Relaxed structures: CaYPd5Ge2

In CaYPd5Ge2, one Ge atom in 8 was replaced by Al or As. All runs used one cell of 36 atoms, in which the atoms and the lattice relaxed.

CaYPd5Ge2 (P4/mmm), relaxed in r2SCAN+SOC:
{"group": "P4/mmm", "cell": {"a": 4.232, "c": 8.924}, "sites": [["Ca", "1a", 0, 0, 0], ["Ge", "2h", 0.5, 0.5, 0.3627], ["Pd", "1c", 0.5, 0.5, 0], ["Pd", "4i", 0, 0.5, 0.2273], ["Y", "1b", 0, 0, 0.5]]}

CaYPd5Ge2 (P4/mmm), relaxed in HSE06:
{"group": "P4/mmm", "cell": {"a": 4.248, "c": 8.918}, "sites": [["Ca", "1a", 0, 0, 0], ["Ge", "2h", 0.5, 0.5, 0.362], ["Pd", "1c", 0.5, 0.5, 0], ["Pd", "4i", 0, 0.5, 0.2291], ["Y", "1b", 0, 0, 0.5]]}

CaYPd5Ge2 (P4/mmm), relaxed in HISS:
{"group": "P4/mmm", "cell": {"a": 4.246, "c": 8.892}, "sites": [["Ca", "1a", 0, 0, 0], ["Ge", "2h", 0.5, 0.5, 0.3624], ["Pd", "1c", 0.5, 0.5, 0], ["Pd", "4i", 0, 0.5, 0.2298], ["Y", "1b", 0, 0, 0.5]]}

Al substituting for Ge in CaYPd5Ge2 (P4/mmm), 1 in 8, relaxed in r2SCAN:
{"group": "I4mm", "cell": {"a": 8.487, "c": 17.795}, "sites": [["Al", "2a", 0, 0, 0.4198], ["Ca", "8c", 0.2494, 0.2494, 0.7501], ["Ge", "2a", 0, 0, 0.0676], ["Ge", "2a", 0, 0, 0.5611], ["Ge", "2a", 0, 0, 0.9293], ["Ge", "4b", 0, 0.5, 0.0737], ["Ge", "4b", 0, 0.5, 0.4352], ["Pd", "2a", 0, 0, 0.2545], ["Pd", "2a", 0, 0, 0.7513], ["Pd", "4b", 0, 0.5, 0.2476], ["Pd", "8d", 0, 0.2447, 0.6361], ["Pd", "8d", 0, 0.2472, 0.1369], ["Pd", "8d", 0, 0.2523, 0.8643], ["Pd", "8d", 0, 0.256, 0.3632], ["Y", "8c", 0.2499, 0.2499, 0.0003]]}

Al substituting for Ge in CaYPd5Ge2 (P4/mmm), 1 in 8, relaxed in PBEsol:
{"group": "I4mm", "cell": {"a": 8.39, "c": 17.756}, "sites": [["Al", "2a", 0, 0, 0.4222], ["Ca", "8c", 0.2496, 0.2496, 0.7501], ["Ge", "2a", 0, 0, 0.0676], ["Ge", "2a", 0, 0, 0.5624], ["Ge", "2a", 0, 0, 0.9297], ["Ge", "4b", 0, 0.5, 0.0726], ["Ge", "4b", 0, 0.5, 0.4347], ["Pd", "2a", 0, 0, 0.2536], ["Pd", "2a", 0, 0, 0.7509], ["Pd", "4b", 0, 0.5, 0.248], ["Pd", "8d", 0, 0.2457, 0.6369], ["Pd", "8d", 0, 0.2477, 0.1374], ["Pd", "8d", 0, 0.252, 0.8635], ["Pd", "8d", 0, 0.255, 0.3625], ["Y", "8c", 0.2495, 0.2495, 0.0003]]}

Al substituting for Ge in CaYPd5Ge2 (P4/mmm), 1 in 8, relaxed in r2SCAN+SOC:
{"group": "I4mm", "cell": {"a": 8.484, "c": 17.801}, "sites": [["Al", "2a", 0, 0, 0.4199], ["Ca", "8c", 0.2494, 0.2494, 0.7501], ["Ge", "2a", 0, 0, 0.0677], ["Ge", "2a", 0, 0, 0.5612], ["Ge", "2a", 0, 0, 0.9293], ["Ge", "4b", 0, 0.5, 0.0737], ["Ge", "4b", 0, 0.5, 0.4352], ["Pd", "2a", 0, 0, 0.2545], ["Pd", "2a", 0, 0, 0.7512], ["Pd", "4b", 0, 0.5, 0.2476], ["Pd", "8d", 0, 0.2448, 0.6361], ["Pd", "8d", 0, 0.2472, 0.1369], ["Pd", "8d", 0, 0.2523, 0.8643], ["Pd", "8d", 0, 0.256, 0.3632], ["Y", "8c", 0.2499, 0.2499, 0.0003]]}

Al substituting for Ge in CaYPd5Ge2 (P4/mmm), 1 in 8, relaxed in HSE06:
{"group": "I4mm", "cell": {"a": 8.519, "c": 17.784}, "sites": [["Al", "2a", 0, 0, 0.4191], ["Ca", "8c", 0.2494, 0.2494, 0.7501], ["Ge", "2a", 0, 0, 0.068], ["Ge", "2a", 0, 0, 0.5616], ["Ge", "2a", 0, 0, 0.9287], ["Ge", "4b", 0, 0.5, 0.0744], ["Ge", "4b", 0, 0.5, 0.4349], ["Pd", "2a", 0, 0, 0.2544], ["Pd", "2a", 0, 0, 0.7516], ["Pd", "4b", 0, 0.5, 0.2472], ["Pd", "8d", 0, 0.2448, 0.6353], ["Pd", "8d", 0, 0.2472, 0.1359], ["Pd", "8d", 0, 0.2525, 0.8652], ["Pd", "8d", 0, 0.2557, 0.3639], ["Y", "8c", 0.2493, 0.2493, 0.0005]]}

Al substituting for Ge in CaYPd5Ge2 (P4/mmm), 1 in 8, relaxed in HISS:
{"group": "I4mm", "cell": {"a": 8.52, "c": 17.722}, "sites": [["Al", "2a", 0, 0, 0.4183], ["Ca", "8c", 0.2492, 0.2492, 0.7501], ["Ge", "2a", 0, 0, 0.0684], ["Ge", "2a", 0, 0, 0.561], ["Ge", "2a", 0, 0, 0.9293], ["Ge", "4b", 0, 0.5, 0.0744], ["Ge", "4b", 0, 0.5, 0.4351], ["Pd", "2a", 0, 0, 0.2544], ["Pd", "2a", 0, 0, 0.7517], ["Pd", "4b", 0, 0.5, 0.247], ["Pd", "8d", 0, 0.2447, 0.6349], ["Pd", "8d", 0, 0.2474, 0.1356], ["Pd", "8d", 0, 0.2522, 0.8658], ["Pd", "8d", 0, 0.2562, 0.364], ["Y", "8c", 0.2493, 0.2493, 0.0006]]}

As substituting for Ge in CaYPd5Ge2 (P4/mmm), 1 in 8, relaxed in r2SCAN:
{"group": "I4mm", "cell": {"a": 8.467, "c": 17.832}, "sites": [["As", "2a", 0, 0, 0.4405], ["Ca", "8c", 0.2493, 0.2493, 0.25], ["Ge", "2a", 0, 0, 0.0701], ["Ge", "2a", 0, 0, 0.5777], ["Ge", "2a", 0, 0, 0.9333], ["Ge", "4b", 0, 0.5, 0.064], ["Ge", "4b", 0, 0.5, 0.4274], ["Pd", "2a", 0, 0, 0.2471], ["Pd", "2a", 0, 0, 0.7488], ["Pd", "4b", 0, 0.5, 0.2517], ["Pd", "8d", 0, 0.2446, 0.3636], ["Pd", "8d", 0, 0.2475, 0.8633], ["Pd", "8d", 0, 0.2525, 0.1356], ["Pd", "8d", 0, 0.256, 0.6369], ["Y", "8c", 0.2489, 0.2489, 0.4996]]}

As substituting for Ge in CaYPd5Ge2 (P4/mmm), 1 in 8, relaxed in PBEsol:
{"group": "I4mm", "cell": {"a": 8.381, "c": 17.755}, "sites": [["As", "2a", 0, 0, 0.4386], ["Ca", "8c", 0.2495, 0.2495, 0.25], ["Ge", "2a", 0, 0, 0.07], ["Ge", "2a", 0, 0, 0.5759], ["Ge", "2a", 0, 0, 0.9333], ["Ge", "4b", 0, 0.5, 0.0646], ["Ge", "4b", 0, 0.5, 0.428], ["Pd", "2a", 0, 0, 0.2476], ["Pd", "2a", 0, 0, 0.749], ["Pd", "4b", 0, 0.5, 0.2515], ["Pd", "8d", 0, 0.2452, 0.3631], ["Pd", "8d", 0, 0.2477, 0.8627], ["Pd", "8d", 0, 0.2523, 0.1365], ["Pd", "8d", 0, 0.255, 0.6373], ["Y", "8c", 0.2493, 0.2493, 0.4997]]}

As substituting for Ge in CaYPd5Ge2 (P4/mmm), 1 in 8, relaxed in r2SCAN+SOC:
{"group": "I4mm", "cell": {"a": 8.466, "c": 17.836}, "sites": [["As", "2a", 0, 0, 0.4404], ["Ca", "8c", 0.2493, 0.2493, 0.25], ["Ge", "2a", 0, 0, 0.0701], ["Ge", "2a", 0, 0, 0.5776], ["Ge", "2a", 0, 0, 0.9334], ["Ge", "4b", 0, 0.5, 0.064], ["Ge", "4b", 0, 0.5, 0.4274], ["Pd", "2a", 0, 0, 0.2471], ["Pd", "2a", 0, 0, 0.7488], ["Pd", "4b", 0, 0.5, 0.2517], ["Pd", "8d", 0, 0.2446, 0.3636], ["Pd", "8d", 0, 0.2475, 0.8632], ["Pd", "8d", 0, 0.2525, 0.1357], ["Pd", "8d", 0, 0.2559, 0.6369], ["Y", "8c", 0.2489, 0.2489, 0.4996]]}

As substituting for Ge in CaYPd5Ge2 (P4/mmm), 1 in 8, relaxed in HSE06:
{"group": "I4mm", "cell": {"a": 8.503, "c": 17.791}, "sites": [["As", "2a", 0, 0, 0.4412], ["Ca", "8c", 0.2491, 0.2491, 0.25], ["Ge", "2a", 0, 0, 0.0706], ["Ge", "2a", 0, 0, 0.5791], ["Ge", "2a", 0, 0, 0.9333], ["Ge", "4b", 0, 0.5, 0.0636], ["Ge", "4b", 0, 0.5, 0.4264], ["Pd", "2a", 0, 0, 0.2467], ["Pd", "2a", 0, 0, 0.7484], ["Pd", "4b", 0, 0.5, 0.2523], ["Pd", "8d", 0, 0.2437, 0.3648], ["Pd", "8d", 0, 0.2471, 0.8639], ["Pd", "8d", 0, 0.2528, 0.1347], ["Pd", "8d", 0, 0.2567, 0.6361], ["Y", "8c", 0.2483, 0.2483, 0.4994]]}

As substituting for Ge in CaYPd5Ge2 (P4/mmm), 1 in 8, relaxed in HISS:
{"group": "I4mm", "cell": {"a": 8.505, "c": 17.72}, "sites": [["As", "2a", 0, 0, 0.4417], ["Ca", "8c", 0.249, 0.249, 0.25], ["Ge", "2a", 0, 0, 0.0701], ["Ge", "2a", 0, 0, 0.5792], ["Ge", "2a", 0, 0, 0.933], ["Ge", "4b", 0, 0.5, 0.0636], ["Ge", "4b", 0, 0.5, 0.4267], ["Pd", "2a", 0, 0, 0.2465], ["Pd", "2a", 0, 0, 0.7484], ["Pd", "4b", 0, 0.5, 0.2523], ["Pd", "8d", 0, 0.2437, 0.3652], ["Pd", "8d", 0, 0.2474, 0.8643], ["Pd", "8d", 0, 0.2526, 0.1343], ["Pd", "8d", 0, 0.2566, 0.6358], ["Y", "8c", 0.2481, 0.2481, 0.4994]]}
